Relaxed structures from a DFT study of Ge on Nb's site in LiNbO3 (R3c)

They can include metastable forms and reference structures, such as a clean host or a free molecule. Learned potentials proposed many of the starting structures, and made any amorphous part.

A periodic cell (GeLi16Nb15O48, charge -1), relaxed in r2SCAN:
80
Lattice="-5.1376 -8.8986 0 -10.2753 0 0 -5.1376 -2.9662 -9.2559" pbc="T T T"
Li -5.14 -2.964 -9.171
Nb -18.006 -10.393 -8.534
Nb -12.822 -10.391 -8.538
Nb -15.41 -5.906 -8.535
Nb -10.273 -5.931 -8.535
O -14.513 -10.569 -7.676
O -17.305 -8.843 -7.674
O -12.163 -8.829 -7.688
O -14.423 -7.288 -7.67
O -9.305 -7.309 -7.658
O -11.956 -6.09 -7.663
O -6.824 -6.122 -7.695
O -9.57 -4.402 -7.659
O -11.84 -2.846 -7.688
O -9.369 -10.638 -7.577
O -14.807 -4.359 -7.582
O -6.648 -2.79 -7.583
Li -15.414 -8.902 -6.953
Li -10.288 -8.979 -6.894
Li -12.898 -4.41 -6.896
Li -7.623 -4.43 -6.905
Ge -5.138 -2.968 -6.288
Nb -12.845 -7.415 -6.238
Nb -7.708 -7.416 -6.238
Nb -10.276 -2.965 -6.237
O -10.89 -10.365 -5.374
O -16.108 -10.321 -5.368
O -13.835 -8.791 -5.367
O -16.3 -7.585 -5.36
O -11.172 -7.608 -5.367
O -8.377 -5.867 -5.376
O -11.279 -4.324 -5.374
O -6.13 -4.252 -5.378
O -13.804 -3.182 -5.377
O -8.67 -8.776 -5.342
O -13.542 -5.9 -5.346
O -8.619 -3.117 -5.336
Li -12.785 -10.395 -4.675
Li -5.157 -5.873 -4.672
Li -2.614 -1.527 -4.669
Li -10.274 -5.931 -4.589
Nb -10.298 -8.98 -3.973
Nb -12.904 -4.387 -3.977
Nb -7.623 -4.424 -3.976
Nb -15.413 -8.897 -3.921
O -11.974 -9.088 -3.056
O -9.625 -7.392 -3.065
O -11.864 -5.759 -3.061
O -6.695 -5.822 -3.056
O -9.333 -4.647 -3.07
O -12.162 -2.887 -3.058
O -6.812 -9.068 -3.038
O -14.719 -7.37 -3.032
O -4.252 -4.635 -3.018
O -7.02 -2.903 -3.01
O -9.299 -1.366 -3.032
O -4.145 -1.369 -3.013
Li -12.817 -7.381 -2.315
Li -7.747 -7.408 -2.319
Li -10.261 -3.009 -2.322
Li -5.136 -2.969 -2.298
Nb -10.279 -5.934 -1.667
Nb -5.153 -5.937 -1.61
Nb -7.708 -1.467 -1.609
Nb -2.559 -1.488 -1.608
O -8.376 -8.86 -0.7
O -13.545 -8.838 -0.711
O -11.294 -7.274 -0.743
O -6.127 -7.311 -0.72
O -13.765 -6.119 -0.697
O -8.608 -6.146 -0.738
O -10.923 -4.381 -0.741
O -5.832 -4.396 -0.724
O -3.556 -2.853 -0.725
O -8.694 -2.82 -0.699
O -11.163 -1.65 -0.712
O -6.035 -1.651 -0.717
Li -10.281 -8.864 -0.003
Li -12.812 -4.464 -0.006
Li -7.732 -4.466 -0.006

A periodic cell (GeLi16Nb15O48, charge +1), relaxed in r2SCAN:
80
Lattice="-5.1376 -8.8986 0 -10.2753 0 0 -5.1376 -2.9662 -9.2559" pbc="T T T"
Li -12.839 -7.358 -9.222
Li -7.703 -7.405 -9.224
Li -10.209 -3.036 -9.241
Nb -17.74 -10.351 -8.668
Nb -12.841 -10.34 -8.527
Nb -10.268 -5.951 -8.534
Nb -15.449 -5.907 -8.536
O -17.246 -8.837 -7.657
O -14.429 -7.264 -7.655
O -9.308 -7.327 -7.652
O -11.971 -6.09 -7.677
O -6.868 -6.134 -7.712
O -11.776 -2.866 -7.706
O -14.49 -10.555 -7.647
O -12.162 -8.82 -7.637
O -9.588 -4.41 -7.648
O -14.921 -4.348 -7.606
O -6.694 -2.824 -7.607
O -9.119 -10.677 -7.318
Li -12.956 -4.357 -7.006
Li -15.38 -8.871 -6.885
Li -7.745 -4.5 -6.942
Li -10.279 -8.917 -6.817
Ge -5.425 -2.983 -6.302
Nb -12.861 -7.354 -6.241
Nb -7.7 -7.416 -6.231
Nb -10.291 -2.976 -6.217
O -13.876 -2.61 -6.083
O -11.015 -10.359 -5.377
O -16.084 -10.31 -5.365
O -13.85 -8.713 -5.351
O -8.366 -5.858 -5.369
O -13.54 -5.738 -5.384
O -8.719 -8.736 -5.339
O -16.309 -7.573 -5.335
O -11.206 -7.579 -5.341
O -11.339 -4.297 -5.319
O -6.099 -4.303 -5.31
O -8.618 -3.152 -5.334
Li -7.713 -10.322 -4.673
Li -10.186 -5.99 -4.66
Li -12.86 -10.362 -4.642
Li -5.129 -5.886 -4.643
Nb -10.327 -8.981 -3.961
Nb -7.635 -4.435 -3.956
Nb -15.413 -8.89 -3.912
Nb -12.784 -4.597 -3.835
O -6.826 -9.093 -3.058
O -9.629 -7.403 -3.05
O -9.4 -4.666 -3.07
O -12.227 -2.924 -3.138
O -4.163 -1.397 -3.055
O -11.984 -9.101 -3.029
O -14.723 -7.35 -3.02
O -6.718 -5.819 -3.012
O -4.232 -4.63 -3.042
O -7.054 -2.929 -2.991
O -9.293 -1.351 -3.027
O -11.897 -5.923 -2.935
Li -7.718 -7.471 -2.365
Li -12.88 -7.514 -2.314
Li -5.143 -2.992 -2.289
Li -10.293 -2.948 -2.33
Nb -10.149 -5.895 -1.658
Nb -5.156 -5.953 -1.588
Nb -7.712 -1.484 -1.582
Nb -2.6 -1.497 -1.632
O -11.182 -1.723 -0.784
O -8.349 -8.852 -0.71
O -13.527 -8.838 -0.672
O -11.165 -7.337 -0.712
O -6.087 -7.322 -0.673
O -8.529 -6.105 -0.712
O -10.949 -4.453 -0.735
O -5.823 -4.407 -0.72
O -3.575 -2.858 -0.728
O -8.722 -2.829 -0.691
O -6.034 -1.677 -0.719
O -13.767 -6.164 -0.617
Li -10.297 -0.084 -0.028

A periodic cell (GeLi16Nb15O48, charge +1, atomic moments summing to 1.7 μB), relaxed in r2SCAN:
80
Lattice="-5.1376 -8.8986 0 -10.2753 0 0 -5.1376 -2.9662 -9.2559" pbc="T T T"
Li -12.837 -7.412 -9.252
Li -7.707 -7.412 -9.253
Li -10.278 -2.967 -9.247
Nb -18.006 -10.385 -8.543
Nb -12.83 -10.395 -8.544
Nb -15.406 -5.913 -8.545
Nb -10.273 -5.931 -8.545
O -14.516 -10.573 -7.665
O -12.157 -8.858 -7.671
O -17.306 -8.84 -7.665
O -14.423 -7.287 -7.659
O -9.276 -7.282 -7.654
O -11.946 -6.134 -7.659
O -6.804 -6.098 -7.674
O -9.611 -4.39 -7.653
O -11.874 -2.841 -7.667
O -9.404 -10.595 -7.606
O -14.754 -4.352 -7.608
O -6.67 -2.841 -7.61
Li -10.255 -8.874 -6.959
Li -12.828 -4.483 -6.959
Li -7.737 -4.439 -6.959
Li -15.416 -8.905 -6.928
Ge -5.136 -2.967 -6.49
Nb -12.871 -7.433 -6.242
Nb -7.681 -7.428 -6.244
Nb -10.28 -2.938 -6.239
O -10.901 -10.478 -5.367
O -16.118 -10.311 -5.362
O -13.842 -8.805 -5.361
O -11.169 -7.698 -5.378
O -16.288 -7.585 -5.356
O -8.307 -5.821 -5.384
O -11.354 -4.291 -5.385
O -6.029 -4.208 -5.373
O -13.884 -3.115 -5.375
O -8.691 -8.754 -5.337
O -13.514 -5.897 -5.337
O -8.625 -3.144 -5.335
Li -7.735 -10.382 -4.638
Li -10.271 -5.928 -4.631
Li -5.124 -5.902 -4.63
Li -7.688 -1.507 -4.638
Nb -15.412 -8.898 -3.909
Nb -10.251 -8.884 -3.907
Nb -12.84 -4.473 -3.906
Nb -7.731 -4.438 -3.906
O -11.945 -9.096 -3.063
O -6.708 -5.798 -3.058
O -12.174 -2.911 -3.057
O -6.817 -9.079 -3.037
O -14.727 -7.36 -3.031
O -9.592 -7.352 -3.032
O -11.848 -5.813 -3.029
O -9.391 -4.633 -3.04
O -4.248 -4.623 -3.041
O -7.017 -2.912 -3.032
O -9.29 -1.365 -3.029
O -4.154 -1.371 -3.033
Li -12.845 -7.425 -2.312
Li -7.698 -7.413 -2.318
Li -10.282 -2.964 -2.317
Li -5.135 -2.969 -2.292
Nb -10.277 -5.935 -1.576
Nb -5.148 -5.93 -1.607
Nb -7.699 -1.474 -1.608
Nb -2.567 -1.488 -1.606
O -8.381 -8.854 -0.704
O -13.525 -8.827 -0.726
O -11.276 -7.289 -0.709
O -6.138 -7.3 -0.727
O -13.759 -6.114 -0.699
O -8.599 -6.123 -0.708
O -10.945 -4.383 -0.712
O -5.824 -4.392 -0.726
O -8.693 -2.823 -0.699
O -3.56 -2.848 -0.725
O -11.166 -1.663 -0.719
O -6.034 -1.658 -0.718
Li -15.414 -8.898 -0.052

A periodic cell (GeLi16Nb15O48, charge +3), relaxed in r2SCAN:
80
Lattice="-5.1376 -8.8986 0 -10.2753 0 0 -5.1376 -2.9662 -9.2559" pbc="T T T"
Li -7.719 -7.438 -9.224
Li -12.816 -7.344 -9.244
Li -10.265 -3.008 -9.222
Nb -12.879 -10.343 -8.586
Nb -15.391 -5.922 -8.567
Nb -10.247 -5.944 -8.581
Nb -17.996 -10.402 -8.545
O -14.535 -10.568 -7.671
O -17.311 -8.845 -7.658
O -14.383 -7.276 -7.662
O -11.917 -6.207 -7.673
O -9.678 -4.382 -7.656
O -6.866 -2.987 -7.698
O -9.434 -10.561 -7.572
O -12.111 -8.952 -7.585
O -9.222 -7.246 -7.646
O -6.749 -6.06 -7.636
O -14.653 -4.353 -7.604
O -11.918 -2.844 -7.615
Li -12.748 -4.557 -7.051
Li -15.403 -8.891 -6.956
Li -10.205 -8.797 -6.987
Li -7.874 -4.521 -7.013
Ge -5.309 -2.982 -6.916
Nb -12.846 -7.425 -6.242
Nb -7.635 -7.43 -6.244
Nb -10.287 -2.928 -6.232
O -16.113 -10.306 -5.352
O -13.802 -8.806 -5.36
O -11.135 -7.691 -5.371
O -16.246 -7.566 -5.357
O -8.266 -5.795 -5.391
O -11.368 -4.288 -5.36
O -8.671 -8.733 -5.327
O -13.469 -5.843 -5.348
O -5.727 -4.055 -5.323
O -8.617 -3.172 -5.343
O -5.636 -1.803 -5.316
Li -10.22 -5.937 -4.861
Li -15.342 -5.907 -4.578
O -5.007 -2.959 -4.611
Li -7.684 -1.537 -4.593
Li -7.618 -10.233 -4.457
Nb -15.364 -8.887 -3.95
Nb -10.202 -8.791 -3.88
Nb -7.815 -4.46 -3.877
Nb -12.727 -4.609 -3.829
O -11.893 -9.112 -3.084
O -6.687 -5.763 -3.087
O -4.19 -4.689 -3.058
O -12.224 -2.928 -3.125
O -7.075 -2.909 -3.051
O -4.089 -1.316 -3.061
O -6.742 -9.096 -3.002
O -14.718 -7.388 -2.985
O -9.524 -7.318 -2.974
O -9.441 -4.617 -2.993
O -9.282 -1.33 -2.988
O -11.824 -5.936 -2.938
Li -5.129 -2.978 -2.437
Li -12.863 -7.519 -2.271
Li -7.611 -7.428 -2.344
Li -10.309 -2.903 -2.317
Nb -5.136 -5.903 -1.604
Nb -7.649 -1.51 -1.619
Nb -2.599 -1.493 -1.599
Nb -10.263 -5.948 -1.507
Li -15.398 -8.911 -0.942
O -13.468 -8.818 -0.756
O -6.157 -7.287 -0.755
O -11.151 -1.713 -0.769
O -8.401 -8.855 -0.731
O -13.765 -6.122 -0.67
O -8.565 -6.066 -0.663
O -10.954 -4.406 -0.664
O -5.832 -4.382 -0.733
O -3.54 -2.884 -0.727
O -8.668 -2.818 -0.685
O -5.989 -1.663 -0.733
O -11.235 -7.306 -0.632

A periodic cell (GeLi16Nb15O48, atomic moments summing to 0.8 μB), relaxed in r2SCAN:
80
Lattice="-5.1376 -8.8986 0 -10.2753 0 0 -5.1376 -2.9662 -9.2559" pbc="T T T"
Li -15.42 -11.836 -9.255
Li -17.981 -7.422 -9.253
Li -5.137 -2.959 -9.228
Nb -18.013 -10.393 -8.533
Nb -12.818 -10.406 -8.533
Nb -15.418 -5.922 -8.544
Nb -10.271 -5.92 -8.539
O -14.506 -10.571 -7.67
O -17.317 -8.846 -7.667
O -12.153 -8.849 -7.681
O -14.425 -7.297 -7.664
O -9.289 -7.293 -7.661
O -11.946 -6.113 -7.653
O -6.814 -6.118 -7.677
O -9.574 -4.395 -7.658
O -11.843 -2.841 -7.692
O -9.387 -10.64 -7.567
O -14.767 -4.379 -7.614
O -6.63 -2.805 -7.583
Li -10.25 -8.916 -6.958
Li -15.429 -8.914 -6.939
Li -12.851 -4.425 -6.923
Li -7.657 -4.428 -6.899
Ge -5.094 -3.059 -6.384
Nb -12.868 -7.433 -6.248
Nb -7.71 -7.415 -6.235
Nb -10.278 -2.955 -6.235
O -10.921 -10.487 -5.354
O -16.117 -10.315 -5.367
O -13.847 -8.799 -5.365
O -11.169 -7.707 -5.378
O -16.307 -7.586 -5.356
O -8.373 -5.865 -5.369
O -11.297 -4.315 -5.383
O -6.117 -4.24 -5.39
O -13.824 -3.179 -5.385
O -8.703 -8.781 -5.347
O -13.524 -5.92 -5.34
O -8.627 -3.125 -5.334
Li -5.15 -5.878 -4.658
Li -12.889 -1.523 -4.697
Li -10.279 -5.915 -4.602
Li -7.702 -1.5 -4.642
Nb -12.9 -4.394 -3.97
Nb -7.644 -4.416 -3.963
Nb -15.421 -8.893 -3.915
Nb -10.247 -8.871 -3.901
O -11.946 -9.086 -3.064
O -11.851 -5.761 -3.063
O -6.699 -5.807 -3.056
O -9.337 -4.641 -3.057
O -12.17 -2.886 -3.059
O -6.825 -9.068 -3.039
O -14.725 -7.367 -3.033
O -9.584 -7.35 -3.032
O -4.25 -4.636 -3.021
O -7.02 -2.893 -3.02
O -9.3 -1.355 -3.024
O -4.171 -1.366 -3.027
Li -12.826 -7.382 -2.323
Li -7.704 -7.395 -2.301
Li -10.261 -2.986 -2.339
Li -5.14 -2.973 -2.288
Nb -10.288 -5.896 -1.613
Nb -5.147 -5.928 -1.609
Nb -7.708 -1.47 -1.609
Nb -2.559 -1.489 -1.612
O -8.377 -8.853 -0.707
O -13.535 -8.832 -0.719
O -11.287 -7.265 -0.735
O -6.129 -7.303 -0.721
O -13.764 -6.12 -0.691
O -8.615 -6.13 -0.715
O -10.954 -4.361 -0.728
O -5.823 -4.388 -0.727
O -8.697 -2.824 -0.701
O -3.56 -2.844 -0.727
O -6.038 -1.652 -0.715
O -11.171 -1.648 -0.705
Li -7.708 -4.458 -0.01

A periodic cell (GeLi16Nb15O48, charge +2, atomic moments summing to 0.9 μB), relaxed in r2SCAN:
80
Lattice="-5.1376 -8.8986 0 -10.2753 0 0 -5.1376 -2.9662 -9.2559" pbc="T T T"
Li -7.725 -7.466 -9.226
Li -12.785 -7.354 -9.248
Li -10.283 -2.972 -9.238
Nb -15.417 -6.027 -8.598
Nb -10.235 -5.944 -8.563
Nb -18.061 -10.425 -8.533
Nb -12.857 -10.35 -8.541
O -14.53 -10.561 -7.663
O -14.393 -7.326 -7.665
O -9.263 -7.311 -7.669
O -11.924 -6.217 -7.682
O -6.782 -6.14 -7.683
O -11.899 -2.86 -7.666
O -6.777 -2.948 -7.704
O -9.483 -10.744 -7.637
O -17.364 -8.889 -7.648
O -12.099 -8.941 -7.552
O -14.624 -4.491 -7.617
O -9.649 -4.405 -7.638
Li -12.729 -4.568 -7.07
Li -10.21 -8.912 -7
Li -15.436 -8.898 -6.928
Li -7.799 -4.52 -6.926
Ge -5.32 -3.291 -6.751
Nb -12.828 -7.418 -6.217
Nb -7.699 -7.432 -6.229
Nb -10.314 -2.912 -6.244
O -6.165 -4.315 -5.503
O -16.132 -10.296 -5.355
O -13.827 -8.783 -5.356
O -16.294 -7.586 -5.356
O -8.392 -5.871 -5.397
O -13.496 -5.827 -5.36
O -11.425 -4.254 -5.374
O -8.711 -8.758 -5.306
O -11.161 -7.644 -5.301
O -8.672 -3.135 -5.344
O -4.452 -2.461 -5.252
O -10.671 -10.52 -5.169
Li -10.207 -5.85 -4.679
Li -5.149 -5.839 -4.712
Li -7.665 -10.261 -4.472
Li -7.841 -1.504 -4.526
Nb -7.65 -4.432 -3.998
Nb -15.387 -8.86 -3.921
Nb -10.201 -8.768 -3.812
Nb -12.752 -4.588 -3.833
O -11.906 -9.081 -3.067
O -6.67 -5.793 -3.095
O -9.335 -4.65 -3.066
O -4.23 -4.615 -3.096
O -12.222 -2.913 -3.108
O -7.002 -2.878 -3.095
O -9.261 -1.346 -3.053
O -6.772 -9.088 -3.01
O -14.694 -7.358 -3.017
O -11.81 -5.904 -2.971
O -4.12 -1.285 -2.959
O -9.464 -7.296 -2.935
Li -10.253 -2.959 -2.406
Li -5.103 -2.953 -2.352
Li -7.587 -7.408 -2.303
Li -12.846 -7.484 -2.24
Nb -5.14 -5.902 -1.637
Nb -7.669 -1.516 -1.626
Nb -2.558 -1.483 -1.572
Nb -10.2 -5.934 -1.542
O -13.482 -8.834 -0.774
O -5.811 -4.371 -0.76
O -8.37 -8.85 -0.69
O -11.232 -7.255 -0.668
O -6.157 -7.258 -0.749
O -13.77 -6.138 -0.691
O -10.964 -4.381 -0.741
O -8.666 -2.851 -0.725
O -3.532 -2.871 -0.71
O -11.131 -1.679 -0.729
O -6.016 -1.668 -0.717
O -8.551 -6.058 -0.623
Li -15.402 -8.872 -0.386

A periodic cell (GeLi16Nb15O48, charge -3), relaxed in r2SCAN:
80
Lattice="-5.1376 -8.8986 0 -10.2753 0 0 -5.1376 -2.9662 -9.2559" pbc="T T T"
Li -12.873 -7.447 -9.25
Li -5.155 -2.959 -9.081
Nb -12.868 -10.376 -8.55
Nb -15.403 -5.937 -8.552
Nb -17.989 -10.359 -8.547
Nb -10.281 -5.924 -8.521
O -14.548 -10.538 -7.666
O -9.369 -10.467 -7.719
O -17.273 -8.819 -7.672
O -12.158 -8.811 -7.66
O -14.425 -7.32 -7.67
O -11.964 -6.072 -7.654
O -6.834 -6.116 -7.668
O -14.688 -4.435 -7.718
O -9.564 -4.398 -7.651
O -6.775 -2.858 -7.743
O -11.834 -2.848 -7.658
O -9.314 -7.304 -7.647
Li -10.315 -8.98 -6.904
Li -15.417 -8.895 -6.932
Li -12.909 -4.382 -6.9
Li -7.619 -4.425 -6.912
Nb -12.832 -7.415 -6.229
Nb -7.716 -7.395 -6.231
Nb -10.298 -2.974 -6.229
Ge -5.145 -2.966 -6.222
O -11.175 -7.531 -5.354
O -8.436 -5.895 -5.352
O -16.103 -10.32 -5.336
O -10.999 -10.211 -5.336
O -13.841 -8.779 -5.341
O -8.661 -8.783 -5.337
O -16.306 -7.589 -5.338
O -13.562 -5.895 -5.337
O -11.221 -4.355 -5.35
O -6.192 -4.408 -5.333
O -13.638 -3.159 -5.34
O -8.607 -3.104 -5.348
Li -12.822 -10.368 -4.652
Li -5.166 -5.904 -4.63
Li -12.858 -1.518 -4.625
Li -10.272 -5.936 -4.548
Nb -10.302 -8.987 -3.968
Nb -12.92 -4.377 -3.971
Nb -7.614 -4.408 -3.977
Nb -15.417 -8.888 -3.91
O -9.625 -7.347 -3.088
O -11.858 -5.777 -3.068
O -9.351 -4.628 -3.069
O -6.817 -9.058 -3.031
O -11.961 -9.049 -2.986
O -14.721 -7.354 -3.031
O -6.718 -5.816 -3
O -4.288 -4.601 -3.026
O -12.154 -2.891 -3.008
O -6.991 -2.872 -3.027
O -9.297 -1.362 -3.025
O -4.142 -1.398 -3.022
Li -12.807 -7.359 -2.3
Li -7.775 -7.394 -2.306
Li -10.266 -3.027 -2.304
Li -5.14 -2.958 -2.275
Nb -10.283 -5.931 -1.705
Nb -5.16 -5.928 -1.596
Nb -7.709 -1.459 -1.601
Nb -2.563 -1.49 -1.589
O -8.43 -8.843 -0.757
O -11.288 -7.275 -0.763
O -8.603 -6.138 -0.765
O -10.944 -4.365 -0.776
O -13.548 -8.841 -0.706
O -6.118 -7.3 -0.718
O -13.736 -6.074 -0.747
O -5.837 -4.382 -0.701
O -8.667 -2.857 -0.737
O -3.561 -2.852 -0.701
O -11.165 -1.636 -0.716
O -6.027 -1.649 -0.702
Li -10.3 -8.848 -0.001
Li -12.793 -4.452 -0.003

A periodic cell (GeLi16Nb15O48, charge -2, atomic moments summing to 0.9 μB), relaxed in r2SCAN:
80
Lattice="-5.1376 -8.8986 0 -10.2753 0 0 -5.1376 -2.9662 -9.2559" pbc="T T T"
Li -5.143 -2.95 -9.177
Nb -12.814 -10.435 -8.579
Nb -10.26 -5.969 -8.589
Nb -18.006 -10.383 -8.532
Nb -15.409 -5.901 -8.533
O -14.524 -10.549 -7.659
O -17.295 -8.845 -7.667
O -14.436 -7.285 -7.67
O -9.296 -7.327 -7.656
O -6.824 -6.121 -7.693
O -11.849 -2.843 -7.692
O -9.371 -10.63 -7.582
O -12.201 -8.845 -7.65
O -11.962 -6.077 -7.647
O -14.799 -4.359 -7.582
O -9.601 -4.416 -7.621
O -6.639 -2.809 -7.579
Li -10.31 -8.983 -6.907
Li -15.4 -8.903 -6.937
Li -12.889 -4.395 -6.904
Li -7.641 -4.437 -6.909
Nb -12.806 -7.404 -6.289
Nb -10.238 -2.965 -6.285
Ge -5.145 -2.969 -6.284
Nb -7.717 -7.418 -6.236
O -10.899 -10.364 -5.376
O -16.116 -10.321 -5.351
O -16.311 -7.578 -5.36
O -11.155 -7.606 -5.365
O -8.383 -5.868 -5.374
O -6.126 -4.263 -5.375
O -13.812 -3.173 -5.386
O -8.665 -8.787 -5.338
O -13.844 -8.745 -5.329
O -13.555 -5.901 -5.33
O -11.288 -4.272 -5.338
O -8.6 -3.113 -5.337
Li -12.788 -10.373 -4.698
Li -5.157 -5.887 -4.679
Li -12.875 -1.544 -4.683
Li -10.278 -5.915 -4.592
Nb -10.296 -8.977 -3.971
Nb -15.398 -8.935 -3.972
Nb -12.903 -4.429 -4.025
Nb -7.62 -4.416 -3.972
O -11.974 -9.088 -3.056
O -9.618 -7.394 -3.063
O -11.857 -5.775 -3.064
O -6.708 -5.82 -3.056
O -9.335 -4.642 -3.072
O -6.816 -9.056 -3.022
O -14.752 -7.389 -2.994
O -4.261 -4.616 -3.001
O -12.197 -2.907 -3.021
O -7.009 -2.906 -3.004
O -9.293 -1.386 -3.027
O -4.158 -1.364 -3.01
Li -12.828 -7.39 -2.331
Li -7.737 -7.411 -2.314
Li -10.277 -3.021 -2.342
Li -5.123 -2.967 -2.284
Nb -10.283 -5.936 -1.662
Nb -5.113 -5.935 -1.657
Nb -2.517 -1.484 -1.662
Nb -7.714 -1.47 -1.608
O -8.383 -8.856 -0.682
O -13.548 -8.84 -0.709
O -11.288 -7.282 -0.742
O -6.13 -7.264 -0.676
O -13.742 -6.115 -0.698
O -8.615 -6.138 -0.742
O -10.931 -4.381 -0.743
O -5.839 -4.394 -0.706
O -8.686 -2.831 -0.691
O -3.564 -2.804 -0.687
O -11.143 -1.648 -0.711
O -6.044 -1.644 -0.719
Li -10.273 -8.877 -0.004
Li -7.719 -4.483 -0.002
Li -12.816 -4.442 -0.015

A periodic cell (GeLi16Nb15O48, charge +1), relaxed in r2SCAN:
80
Lattice="-5.1376 -8.8986 0 -10.2753 0 0 -5.1376 -2.9662 -9.2559" pbc="T T T"
Li -17.98 -7.455 -9.238
Li -12.803 -7.375 -9.238
Nb -18.049 -10.394 -8.555
Nb -15.417 -5.967 -8.571
Nb -10.242 -5.943 -8.561
Nb -12.843 -10.369 -8.53
O -9.465 -10.688 -7.708
O -14.532 -10.551 -7.669
O -17.344 -8.858 -7.667
O -14.404 -7.303 -7.664
O -9.28 -7.314 -7.668
O -11.933 -6.175 -7.678
O -6.799 -6.119 -7.691
O -11.886 -2.848 -7.697
O -12.122 -8.899 -7.59
O -14.688 -4.416 -7.599
O -9.636 -4.399 -7.642
O -6.728 -2.884 -7.626
Li -12.768 -4.532 -7.075
Li -10.204 -8.945 -6.962
Li -15.44 -8.893 -6.931
Li -7.758 -4.482 -6.91
Ge -5.262 -3.168 -6.572
Nb -10.32 -2.916 -6.254
Nb -12.844 -7.412 -6.224
Nb -7.695 -7.415 -6.241
O -6.181 -4.325 -5.465
O -16.127 -10.28 -5.373
O -13.831 -8.777 -5.352
O -16.294 -7.573 -5.358
O -8.42 -5.869 -5.403
O -13.515 -5.826 -5.368
O -11.452 -4.226 -5.389
O -8.677 -8.743 -5.314
O -11.168 -7.678 -5.333
O -8.684 -3.134 -5.338
O -4.015 -2.644 -5.265
O -5.325 -1.778 -5.208
Li -5.155 -5.856 -4.689
Li -7.69 -10.314 -4.576
Li -10.24 -5.879 -4.647
Li -7.87 -1.513 -4.498
Nb -7.635 -4.452 -4.01
Nb -15.412 -8.865 -3.916
Nb -10.204 -8.866 -3.876
Nb -12.821 -4.525 -3.859
O -11.93 -9.14 -3.125
O -6.698 -5.821 -3.075
O -9.361 -4.678 -3.083
O -4.263 -4.623 -3.066
O -12.199 -2.91 -3.074
O -7.048 -2.913 -3.059
O -9.285 -1.356 -3.057
O -6.797 -9.081 -3.021
O -14.706 -7.354 -3.03
O -9.544 -7.36 -2.975
O -11.855 -5.845 -3.012
O -4.119 -1.307 -2.933
Li -10.249 -2.982 -2.385
Li -5.13 -2.957 -2.378
Li -12.833 -7.471 -2.271
Li -7.649 -7.417 -2.299
Nb -10.208 -5.916 -1.583
Nb -5.154 -5.919 -1.624
Nb -7.684 -1.508 -1.623
Nb -2.551 -1.486 -1.573
O -13.492 -8.824 -0.789
O -8.365 -8.853 -0.675
O -11.254 -7.255 -0.724
O -6.153 -7.279 -0.732
O -13.761 -6.115 -0.718
O -8.564 -6.085 -0.661
O -10.945 -4.373 -0.733
O -5.823 -4.38 -0.746
O -3.525 -2.865 -0.698
O -8.675 -2.839 -0.705
O -11.126 -1.657 -0.72
O -6.021 -1.665 -0.73
Li -15.383 -8.876 -0.144
Li -10.295 -8.885 -0.001
